Relaxed structures: In4Te5S

One point defect at a time was put into In4Te5S: Te vacancy (site 2 of 3); Te vacancy (site 3 of 3); H interstitial. The perfect cell has 30 atoms. Its lattice was held, and the atoms relaxed.

In4Te5S (Cm), relaxed in r2SCAN:
{"group": "Cm", "cell": {"a": 7.678, "b": 13.045, "c": 7.653, "beta": 110.03}, "sites": [["In", "4b", 0.0076, 0.1615, 0.992], ["In", "4b", 0.0094, 0.3492, 0.4937], ["S", "2a", 0.1151, 0.5, 0.3736], ["Te", "2a", 0.1432, 0, 0.8515], ["Te", "4b", 0.1135, 0.1568, 0.387], ["Te", "4b", 0.1153, 0.3527, 0.8897]]}

A neutral Te vacancy (site 2 of 3) in In4Te5S (Cm), 30-atom cell, relaxed in r2SCAN:
29
Lattice="-6.587 6.5224 3.1284 6.587 6.5224 -3.1284 -0.0215 0 -12.5599" pbc="T T T"
Te 4.257 4.696 -13.862
In 0.042 2.091 -12.566
In -0.176 10.709 -12.432
Te -2.303 2.48 -10.889
S -1.925 6.91 -10.942
Te 1.883 5.979 -10.77
In -3.444 5.159 -10.335
In 2.258 8.401 -9.547
In -2.27 8.722 -9.351
In 1.797 4.036 -8.771
S 0.058 0.071 -7.878
Te -4.441 4.42 -7.714
Te 0.04 8.698 -7.694
Te -4.436 8.339 -7.592
Te 4.402 4.554 -7.542
In 0.38 2.307 -6.851
In -0.106 11.219 -6.391
Te -1.885 2.005 -4.959
Te -1.998 6.509 -5.015
S 2.457 6.489 -4.672
In -2.192 4.313 -3.397
In 2.219 4.495 -3.291
In 2.173 8.444 -3.269
In -2.068 8.553 -3.193
Te -4.375 4.403 -1.553
Te -0.021 4.464 -1.536
Te -4.342 8.526 -1.484
Te 0.061 8.286 -1.335
Te -6.149 6.272 1.474

A neutral Te vacancy (site 2 of 3) in In4Te5S (Cm), 30-atom cell, relaxed in PBEsol:
29
Lattice="-6.5118 6.4129 3.0305 6.5118 6.4129 -3.0305 -0.0231 0 -12.1707" pbc="T T T"
Te 4.196 4.73 -13.314
In 0.037 2.046 -12.163
In -0.197 10.562 -12.009
S -1.916 6.864 -10.744
Te -2.284 2.425 -10.483
Te 1.789 5.836 -10.542
In -3.426 5.103 -10.098
In 2.231 8.253 -9.318
In -2.247 8.585 -9.057
In 1.798 3.958 -8.494
Te -4.365 4.424 -7.427
Te 0.058 8.478 -7.411
Te -4.373 8.087 -7.296
Te 4.353 4.55 -7.239
In 0.376 2.259 -6.623
In -0.108 11.027 -6.203
Te -1.925 6.419 -4.963
Te -1.865 1.882 -4.785
S -6.439 6.471 -4.703
S 2.457 6.369 -4.606
In -2.166 4.242 -3.321
In 2.215 4.423 -3.161
In 2.132 8.282 -3.157
In -2.043 8.402 -3.078
Te -4.32 4.382 -1.458
Te -0.038 4.46 -1.444
Te -4.297 8.306 -1.365
Te 0.057 8.087 -1.207
Te -6.107 6.169 1.334

A neutral Te vacancy (site 3 of 3) in In4Te5S (Cm), 30-atom cell, relaxed in r2SCAN:
29
Lattice="-6.587 6.5224 3.1284 6.587 6.5224 -3.1284 -0.0215 0 -12.5599" pbc="T T T"
Te 4.385 4.485 -14.005
Te 4.385 8.56 -14.005
Te 2.469 6.522 -11.118
S -2.141 6.522 -10.96
In -2.231 4.546 -9.551
In -2.231 8.499 -9.551
In 2.196 4.366 -9.468
In 2.196 8.679 -9.468
Te -4.462 4.602 -7.773
Te -4.462 8.443 -7.773
Te -0.032 4.475 -7.711
Te -0.032 8.569 -7.711
In -0.04 2.012 -6.281
In -0.04 11.033 -6.281
Te 6.377 6.522 -5.036
S 2.021 6.522 -4.69
Te -2.232 2.435 -4.495
S -6.488 6.522 -4.518
Te -2.232 10.609 -4.495
In 2.211 4.552 -3.276
In 2.211 8.493 -3.276
In -2.192 5.044 -3.234
In -2.192 8 -3.234
Te -4.392 4.514 -1.394
Te 0.042 4.642 -1.417
Te 0.042 8.402 -1.417
Te -4.392 8.53 -1.394
In -0.032 2.111 -0.191
In -0.032 10.934 -0.191

A neutral Te vacancy (site 3 of 3) in In4Te5S (Cm), 30-atom cell, relaxed in PBEsol:
29
Lattice="-6.5118 6.4129 3.0305 6.5118 6.4129 -3.0305 -0.0231 0 -12.1707" pbc="T T T"
Te 4.335 4.48 -13.517
Te 4.335 8.345 -13.517
Te 2.483 6.413 -10.878
S -2.12 6.413 -10.717
In -2.208 4.472 -9.259
In -2.208 8.354 -9.259
In 2.165 4.303 -9.184
In 2.165 8.523 -9.184
Te -4.422 4.596 -7.482
Te -4.422 8.23 -7.482
Te -0.033 4.477 -7.409
Te -0.033 8.349 -7.409
In -0.034 1.967 -6.095
In -0.034 10.859 -6.095
Te 6.234 6.413 -4.988
S 2.009 6.413 -4.654
S -6.419 6.413 -4.488
Te -2.208 2.325 -4.29
Te -2.208 10.501 -4.29
In 2.186 4.48 -3.192
In -2.161 4.957 -3.164
In -2.161 7.869 -3.164
In 2.186 8.346 -3.192
Te -4.336 4.513 -1.289
Te 0.046 4.638 -1.317
Te 0.046 8.188 -1.317
Te -4.336 8.313 -1.289
In -0.034 2.073 -0.206
In -0.034 10.753 -0.206

A neutral H interstitial in In4Te5S (Cm), 30-atom cell, relaxed in r2SCAN:
31
Lattice="-6.587 6.5224 3.1284 6.587 6.5224 -3.1284 -0.0215 0 -12.5599" pbc="T T T"
Te 4.336 4.799 -14.072
Te 4.336 8.246 -14.072
Te 1.93 6.522 -11.164
H -0.86 6.522 -10.907
S 6.524 6.522 -10.897
S -2.224 6.522 -10.83
In -2.258 4.263 -9.568
In -2.258 8.782 -9.568
In 2.123 4.388 -9.442
In 2.123 8.657 -9.442
Te -0.081 4.462 -7.654
Te -4.46 4.573 -7.722
Te 4.323 4.62 -7.656
Te 4.323 8.424 -7.656
Te -4.46 8.472 -7.722
Te -0.081 8.583 -7.654
In -0.05 1.964 -6.341
In -0.05 11.081 -6.341
Te -2.309 6.522 -4.991
S 2.027 6.522 -4.771
In -2.237 4.418 -3.258
In 2.129 4.599 -3.297
In 2.129 8.445 -3.297
In -2.237 8.627 -3.258
Te -4.404 4.472 -1.413
Te -0.061 4.582 -1.433
Te -0.061 8.463 -1.433
Te -4.404 8.573 -1.413
In -0.018 2.07 -0.137
In -0.018 10.975 -0.137
Te -6.252 6.522 1.239

A neutral H interstitial in In4Te5S (Cm), 30-atom cell, relaxed in PBEsol:
31
Lattice="-6.5118 6.4129 3.0305 6.5118 6.4129 -3.0305 -0.0231 0 -12.1707" pbc="T T T"
Te 4.266 4.701 -13.541
Te 4.266 8.124 -13.541
Te 1.81 6.413 -10.942
S 6.467 6.413 -10.702
S -2.166 6.413 -10.589
H -0.766 6.413 -10.642
In -2.233 4.249 -9.197
In 2.11 4.326 -9.168
In 2.11 8.5 -9.168
In -2.233 8.577 -9.197
Te -4.429 4.596 -7.405
Te 4.276 4.64 -7.37
Te -4.429 8.23 -7.405
Te 4.276 8.186 -7.37
Te -0.061 4.487 -7.341
Te -0.061 8.338 -7.341
In -0.059 1.918 -6.176
In -0.059 10.908 -6.176
Te -2.237 6.413 -4.971
S 2.085 6.413 -4.703
In -2.22 4.338 -3.194
In 2.101 4.504 -3.199
In 2.101 8.322 -3.199
In -2.22 8.487 -3.194
Te -0.077 4.582 -1.35
Te -0.077 8.244 -1.35
Te -4.361 4.487 -1.334
Te -4.361 8.339 -1.334
In -0.036 2.05 -0.124
In -0.036 10.776 -0.124
Te -6.222 6.413 1.121
